Relaxed structures: Mg3Cd3Se2Te4

In Mg3Cd3Se2Te4, every Cd atom was replaced by Mn, Zn, Hg or Pb. Each began in the structure of Mg3Cd3Se2Te4, and the atoms and the lattice relaxed within its symmetry.

Mg3Mn3Se2Te4 (P3m1), spin-polarized, relaxed in HSE06 (VASP):
{"group": "P3m1", "cell": {"a": 4.436, "c": 21.671}, "sites": [["Mg", "1b", "1/3", "2/3", 0.3376], ["Mg", "1c", "2/3", "1/3", 0.1612], ["Mg", "1c", "2/3", "1/3", 0.4878], ["Mn", "1b", "1/3", "2/3", 0.0119], ["Mn", "1b", "1/3", "2/3", 0.6632], ["Mn", "1c", "2/3", "1/3", 0.8373], ["Se", "1b", "1/3", "2/3", 0.13], ["Se", "1b", "1/3", "2/3", 0.4563], ["Te", "1b", "1/3", "2/3", 0.7913], ["Te", "1c", "2/3", "1/3", 0.2905], ["Te", "1c", "2/3", "1/3", 0.6174], ["Te", "1c", "2/3", "1/3", 0.9656]]}

Mg3Zn3Se2Te4 (P3m1), relaxed in HSE06 (VASP):
{"group": "P3m1", "cell": {"a": 4.334, "c": 21.289}, "sites": [["Mg", "1b", "1/3", "2/3", 0.3384], ["Mg", "1c", "2/3", "1/3", 0.1556], ["Mg", "1c", "2/3", "1/3", 0.4945], ["Se", "1b", "1/3", "2/3", 0.1212], ["Se", "1b", "1/3", "2/3", 0.4594], ["Te", "1b", "1/3", "2/3", 0.7946], ["Te", "1c", "2/3", "1/3", 0.2872], ["Te", "1c", "2/3", "1/3", 0.6266], ["Te", "1c", "2/3", "1/3", 0.9621], ["Zn", "1b", "1/3", "2/3", 0.0048], ["Zn", "1b", "1/3", "2/3", 0.6691], ["Zn", "1c", "2/3", "1/3", 0.8365]]}

Mg3Hg3Se2Te4 (P3m1), relaxed in PBEsol (VASP):
{"group": "P3m1", "cell": {"a": 4.486, "c": 21.753}, "sites": [["Hg", "1b", "1/3", "2/3", 0.0139], ["Hg", "1b", "1/3", "2/3", 0.66], ["Hg", "1c", "2/3", "1/3", 0.8366], ["Mg", "1b", "1/3", "2/3", 0.3378], ["Mg", "1c", "2/3", "1/3", 0.1642], ["Mg", "1c", "2/3", "1/3", 0.4829], ["Se", "1b", "1/3", "2/3", 0.1371], ["Se", "1b", "1/3", "2/3", 0.4559], ["Te", "1b", "1/3", "2/3", 0.7895], ["Te", "1c", "2/3", "1/3", 0.2933], ["Te", "1c", "2/3", "1/3", 0.6125], ["Te", "1c", "2/3", "1/3", 0.9663]]}

Mg3Hg3Se2Te4 (P3m1), relaxed in r2SCAN (VASP):
{"group": "P3m1", "cell": {"a": 4.501, "c": 21.968}, "sites": [["Hg", "1b", "1/3", "2/3", 0.0146], ["Hg", "1b", "1/3", "2/3", 0.6599], ["Hg", "1c", "2/3", "1/3", 0.8369], ["Mg", "1b", "1/3", "2/3", 0.3376], ["Mg", "1c", "2/3", "1/3", 0.1653], ["Mg", "1c", "2/3", "1/3", 0.483], ["Se", "1b", "1/3", "2/3", 0.1376], ["Se", "1b", "1/3", "2/3", 0.4548], ["Te", "1b", "1/3", "2/3", 0.789], ["Te", "1c", "2/3", "1/3", 0.2935], ["Te", "1c", "2/3", "1/3", 0.6114], ["Te", "1c", "2/3", "1/3", 0.9664]]}

Mg3Hg3Se2Te4 (P3m1), relaxed in HSE06 (VASP):
{"group": "P3m1", "cell": {"a": 4.502, "c": 21.891}, "sites": [["Hg", "1b", "1/3", "2/3", 0.0139], ["Hg", "1b", "1/3", "2/3", 0.6599], ["Hg", "1c", "2/3", "1/3", 0.8365], ["Mg", "1b", "1/3", "2/3", 0.3375], ["Mg", "1c", "2/3", "1/3", 0.165], ["Mg", "1c", "2/3", "1/3", 0.4835], ["Se", "1b", "1/3", "2/3", 0.1369], ["Se", "1b", "1/3", "2/3", 0.455], ["Te", "1b", "1/3", "2/3", 0.7895], ["Te", "1c", "2/3", "1/3", 0.2935], ["Te", "1c", "2/3", "1/3", 0.6122], ["Te", "1c", "2/3", "1/3", 0.9665]]}

Mg3Pb3Se2Te4 (P3m1), unstable to distortion according to a learned potential, relaxed in HSE06 (VASP):
{"group": "P3m1", "cell": {"a": 4.448, "c": 25.541}, "sites": [["Mg", "1b", "1/3", "2/3", 0.3407], ["Mg", "1c", "2/3", "1/3", 0.1921], ["Mg", "1c", "2/3", "1/3", 0.4597], ["Pb", "1b", "1/3", "2/3", 0.0384], ["Pb", "1b", "1/3", "2/3", 0.6383], ["Pb", "1c", "2/3", "1/3", 0.8387], ["Se", "1b", "1/3", "2/3", 0.1686], ["Se", "1b", "1/3", "2/3", 0.4436], ["Te", "1b", "1/3", "2/3", 0.7748], ["Te", "1c", "2/3", "1/3", 0.306], ["Te", "1c", "2/3", "1/3", 0.5751], ["Te", "1c", "2/3", "1/3", 0.9739]]}

Mg3Pb3Se2Te4 (P3m1), held on the lattice of Mg3Cd3Se2Te4, relaxed in PBEsol (VASP):
{"group": "P3m1", "cell": {"a": 4.473, "c": 21.749}, "sites": [["Mg", "1b", "1/3", "2/3", 0.3344], ["Mg", "1c", "2/3", "1/3", 0.1788], ["Mg", "1c", "2/3", "1/3", 0.4439], ["Pb", "1b", "1/3", "2/3", 0.0472], ["Pb", "1b", "1/3", "2/3", 0.6367], ["Pb", "1c", "2/3", "1/3", 0.843], ["Se", "1b", "1/3", "2/3", 0.1816], ["Se", "1b", "1/3", "2/3", 0.449], ["Te", "1b", "1/3", "2/3", 0.7773], ["Te", "1c", "2/3", "1/3", 0.3052], ["Te", "1c", "2/3", "1/3", 0.5719], ["Te", "1c", "2/3", "1/3", 0.9811]]}

Mg3Pb3Se2Te4 (P3m1), held on the lattice of Mg3Cd3Se2Te4, relaxed in HSE06 (VASP):
{"group": "P3m1", "cell": {"a": 4.495, "c": 21.96}, "sites": [["Mg", "1b", "1/3", "2/3", 0.3341], ["Mg", "1c", "2/3", "1/3", 0.184], ["Mg", "1c", "2/3", "1/3", 0.4465], ["Pb", "1b", "1/3", "2/3", 0.045], ["Pb", "1b", "1/3", "2/3", 0.6361], ["Pb", "1c", "2/3", "1/3", 0.8414], ["Se", "1b", "1/3", "2/3", 0.1792], ["Se", "1b", "1/3", "2/3", 0.4471], ["Te", "1b", "1/3", "2/3", 0.7768], ["Te", "1c", "2/3", "1/3", 0.3075], ["Te", "1c", "2/3", "1/3", 0.5724], ["Te", "1c", "2/3", "1/3", 0.9798]]}
